Relaxed structures: KRbAuBr3Cl

In KRbAuBr3Cl, every Cl atom was replaced by F or I. Each began in the structure of KRbAuBr3Cl, and the atoms and the lattice relaxed within its symmetry.

KRbAuBr3Cl (Pm), relaxed in SOGGA11 (VASP):
{"group": "Pm", "cell": {"a": 8.05, "b": 4.872, "c": 8.365, "beta": 92.14}, "sites": [["Au", "1b", 0.7487, 0.5, 0.2507], ["Br", "1b", 0.5118, 0.5, 0.0267], ["Br", "1b", 0.5247, 0.5, 0.4641], ["Br", "1b", 0.9852, 0.5, 0.4744], ["Cl", "1b", 0.9646, 0.5, 0.0467], ["K", "1a", 0.241, 0, 0.2425], ["Rb", "1a", 0.76, 0, 0.759]]}

KRbAuBr3Cl (Pm), relaxed in optB88-vdW (CP2K):
{"group": "Pm", "cell": {"a": 7.34, "b": 4.266, "c": 7.549, "beta": 92.79}, "sites": [["Au", "1b", 0.7479, 0.5, 0.2521], ["Br", "1b", 0.0104, 0.5, 0.4988], ["Br", "1b", 0.4888, 0.5, 0.001], ["Br", "1b", 0.502, 0.5, 0.4856], ["Cl", "1b", 0.9859, 0.5, 0.0274], ["K", "1a", 0.2387, 0, 0.238], ["Rb", "1a", 0.7624, 0, 0.7611]]}

KRbAuBr3F (Pm), relaxed in PBEsol (our DFT code):
{"group": "Pm", "cell": {"a": 7.064, "b": 4.048, "c": 7.284, "beta": 99.55}, "sites": [["Au", "1b", 0.7475, 0.5, 0.2518], ["Br", "1b", 0.0328, 0.5, 0.5075], ["Br", "1b", 0.4802, 0.5, 0.9763], ["Br", "1b", 0.5119, 0.5, 0.4755], ["F", "1b", 0.9598, 0.5, 0.0544], ["K", "1a", 0.2051, 0, 0.2054], ["Rb", "1a", 0.7988, 0, 0.7931]]}

KRbAuBr3F (Pm), relaxed in HSE06 (our DFT code):
{"group": "Pm", "cell": {"a": 7.189, "b": 4.151, "c": 7.44, "beta": 99.28}, "sites": [["Au", "1b", 0.7478, 0.5, 0.2513], ["Br", "1b", 0.0292, 0.5, 0.5039], ["Br", "1b", 0.4828, 0.5, 0.9804], ["Br", "1b", 0.5162, 0.5, 0.4715], ["F", "1b", 0.9557, 0.5, 0.0577], ["K", "1a", 0.2051, 0, 0.2059], ["Rb", "1a", 0.7992, 0, 0.7933]]}

KRbAuBr3F (Pm), relaxed in optB88-vdW (CP2K):
{"group": "Pm", "cell": {"a": 7.117, "b": 4.018, "c": 7.351, "beta": 101.11}, "sites": [["Au", "1b", 0.7473, 0.5, 0.2506], ["Br", "1b", 0.0389, 0.5, 0.5169], ["Br", "1b", 0.4694, 0.5, 0.9681], ["Br", "1b", 0.5118, 0.5, 0.4737], ["F", "1b", 0.9635, 0.5, 0.0559], ["K", "1a", 0.204, 0, 0.2038], ["Rb", "1a", 0.8013, 0, 0.7951]]}

KRbAuBr3I (Pm), relaxed in PBEsol (our DFT code):
{"group": "Pm", "cell": {"a": 7.473, "b": 4.458, "c": 7.685, "beta": 93.31}, "sites": [["Au", "1b", 0.251, 0.5, 0.2511], ["Br", "1b", 0.0157, 0.5, 0.4824], ["Br", "1b", 0.4926, 0.5, 0.0271], ["Br", "1b", 0.5053, 0.5, 0.4942], ["I", "1b", 0.9875, 0.5, 0.9975], ["K", "1a", 0.7409, 0, 0.2707], ["Rb", "1a", 0.271, 0, 0.7409]]}

KRbAuBr3I (Pm), relaxed in SOGGA11 (VASP):
{"group": "Pm", "cell": {"a": 8.312, "b": 5.012, "c": 8.615, "beta": 93.55}, "sites": [["Au", "1b", 0.2516, 0.5, 0.2523], ["Br", "1b", 0.0348, 0.5, 0.4596], ["Br", "1b", 0.4701, 0.5, 0.0475], ["Br", "1b", 0.4868, 0.5, 0.475], ["I", "1b", 0.0085, 0.5, 0.0196], ["K", "1a", 0.7421, 0, 0.2676], ["Rb", "1a", 0.2701, 0, 0.7424]]}

KRbAuBr3I (Pm), relaxed in HSE06 (our DFT code):
{"group": "Pm", "cell": {"a": 7.637, "b": 4.555, "c": 7.89, "beta": 93.37}, "sites": [["Au", "1b", 0.251, 0.5, 0.2509], ["Br", "1b", 0.0204, 0.5, 0.477], ["Br", "1b", 0.4874, 0.5, 0.0314], ["Br", "1b", 0.5024, 0.5, 0.4906], ["I", "1b", 0.9906, 0.5, 0.0017], ["K", "1a", 0.7404, 0, 0.2718], ["Rb", "1a", 0.2718, 0, 0.7406]]}

KRbAuBr3I (Pm), relaxed in optB88-vdW (CP2K):
{"group": "Pm", "cell": {"a": 7.575, "b": 4.395, "c": 7.761, "beta": 94.31}, "sites": [["Au", "1b", 0.2513, 0.5, 0.2518], ["Br", "1b", 0.0146, 0.5, 0.4814], ["Br", "1b", 0.4926, 0.5, 0.028], ["Br", "1b", 0.5117, 0.5, 0.5008], ["I", "1b", 0.9819, 0.5, 0.9907], ["K", "1a", 0.74, 0, 0.2713], ["Rb", "1a", 0.272, 0, 0.7402]]}
